Relaxed structures: SnGeN2

In SnGeN2, one Sn atom in 8 was replaced by Al, Sb or Bi. All runs used one cell of 32 atoms, in which the atoms and the lattice relaxed.

SnGeN2 (Ima2), relaxed in PBEsol:
{"group": "Ima2", "cell": {"a": 5.629, "b": 7.695, "c": 5.092}, "sites": [["Ge", "4b", 0.25, 0.6316, 0.248], ["N", "4a", 0, 0, 0.5943], ["N", "4b", 0.25, 0.6438, 0.6073], ["Sn", "4b", 0.25, 0.121, 0.3003]]}

SnGeN2 (Ima2), relaxed in HISS:
{"group": "Ima2", "cell": {"a": 5.613, "b": 7.662, "c": 5.047}, "sites": [["Ge", "4b", 0.25, 0.6319, 0.2465], ["N", "4a", 0, 0, 0.5952], ["N", "4b", 0.25, 0.6457, 0.6043], ["Sn", "4b", 0.25, 0.1164, 0.3039]]}

Al substituting for Sn in SnGeN2 (Ima2), 1 in 8, spin-polarized, relaxed in PBEsol:
32
Lattice="5.5997 0.0038 5.058 5.5997 -0.0038 -5.058 0 7.6852 -5.0523" pbc="T T T"
Sn 7 6.829 -6.505
Ge 4.234 4.867 -6.284
N 4.156 6.59 -5.603
N 5.646 3.918 -5.438
Al 7 4.421 -4.124
Sn 1.4 4.831 -4.078
Sn 4.187 2.922 -4.018
Ge 7 1.016 -3.814
Ge 4.149 6.69 -3.781
Ge 9.851 6.69 -3.781
N 1.4 2.786 -3.06
N 7 2.783 -3.103
N 4.152 4.965 -3.056
N 9.847 4.965 -3.056
N 5.6 0.038 -2.978
N 5.605 7.668 -3.048
N 8.394 7.668 -3.048
Sn 7 6.387 -1.938
Sn 4.069 0.916 -1.484
Sn 9.93 0.916 -1.484
Ge 7 2.863 -1.274
Ge 1.4 2.845 -1.229
Ge 4.166 4.871 -1.226
N 1.4 1.112 -0.579
N 7 1.158 -0.538
N 5.584 3.851 -0.483
N 8.415 3.851 -0.483
N 4.243 6.594 -0.545
N 2.754 3.921 -0.38
Sn 4.212 2.926 1.04
Ge 7 1.059 1.281
N 2.8 0.042 2.08

Sb substituting for Sn in SnGeN2 (Ima2), 1 in 8, relaxed in PBEsol:
32
Lattice="5.6193 0.0045 5.0857 5.6193 -0.0045 -5.0857 0 7.6765 -5.0788" pbc="T T T"
Sn 7.024 6.721 -6.593
Ge 4.202 4.852 -6.343
N 4.218 6.576 -5.634
N 5.641 3.845 -5.534
Sn 1.405 4.809 -4.053
Sb 7.024 4.777 -4.11
Sn 4.189 2.887 -4.045
Ge 7.024 1 -3.804
Ge 4.212 6.676 -3.803
Ge 9.837 6.676 -3.803
N 7.024 2.757 -3.112
N 4.248 4.941 -3.093
N 9.8 4.941 -3.093
N 5.616 0.001 -3.014
N 5.628 7.662 -3.021
N 8.42 7.662 -3.021
Sn 4.211 0.935 -1.519
Sn 9.837 0.935 -1.519
Sn 7.024 6.73 -1.49
Ge 1.405 2.807 -1.274
Ge 7.024 2.851 -1.267
Ge 4.227 4.856 -1.258
N 1.405 1.088 -0.55
N 7.024 1.111 -0.569
N 5.613 3.84 -0.468
N 8.435 3.84 -0.468
N 4.211 6.58 -0.548
N 2.788 3.85 -0.448
Sn 4.24 2.892 1.041
Ge 7.024 0.995 1.266
N 7.024 2.733 1.986
N 2.812 0.005 2.071

Bi substituting for Sn in SnGeN2 (Ima2), 1 in 8, spin-polarized, relaxed in PBEsol:
32
Lattice="5.6269 -0.0026 5.0993 5.6269 0.0026 -5.0993 0 7.7082 -5.1032" pbc="T T T"
N 5.627 7.695 -8.13
Sn 7.034 6.744 -6.635
Ge 4.19 4.868 -6.38
N 4.195 6.599 -5.666
N 5.617 3.867 -5.595
Sn 4.23 2.908 -4.093
Sn 1.407 4.787 -4.072
Bi 7.034 4.928 -4.029
Ge 7.034 1.006 -3.802
Ge 4.211 6.702 -3.833
Ge 9.857 6.702 -3.833
N 7.034 2.727 -3.09
N 4.319 4.966 -3.12
N 9.748 4.966 -3.12
N 2.813 7.692 -3.031
N 5.638 7.678 -3.046
N 8.429 7.678 -3.046
Sn 4.224 0.932 -1.544
Sn 9.844 0.932 -1.544
Sn 7.034 6.806 -1.428
Ge 7.034 2.831 -1.259
Ge 1.407 2.857 -1.27
Ge 4.25 4.865 -1.281
N 7.034 1.098 -0.553
N 4.246 6.596 -0.566
N 1.407 1.126 -0.535
N 5.628 3.845 -0.472
N 8.44 3.845 -0.472
N 2.823 3.864 -0.496
Sn 4.21 2.906 1.006
Ge 7.034 0.995 1.281
N 7.034 2.731 2
